Relaxed structures: Ag3SbTe4

In Ag3SbTe4, every Ag atom was replaced by Li, Na or Cu. Each began in the structure of Ag3SbTe4, and the atoms and the lattice relaxed within its symmetry.

Ag3SbTe4 (Pm-3m), relaxed in PBEsol (VASP):
{"group": "Pm-3m", "cell": {"a": 5.872}, "sites": [["Ag", "3c", 0, 0.5, 0.5], ["Sb", "1b", 0.5, 0.5, 0.5], ["Te", "1a", 0, 0, 0], ["Te", "3d", 0, 0, 0.5]]}

Na3SbTe4 (Pm-3m), held on the lattice of Ag3SbTe4, relaxed in PBEsol (VASP):
{"group": "Pm-3m", "cell": {"a": 5.872}, "sites": [["Na", "3c", 0, 0.5, 0.5], ["Sb", "1b", 0.5, 0.5, 0.5], ["Te", "1a", 0, 0, 0], ["Te", "3d", 0, 0, 0.5]]}
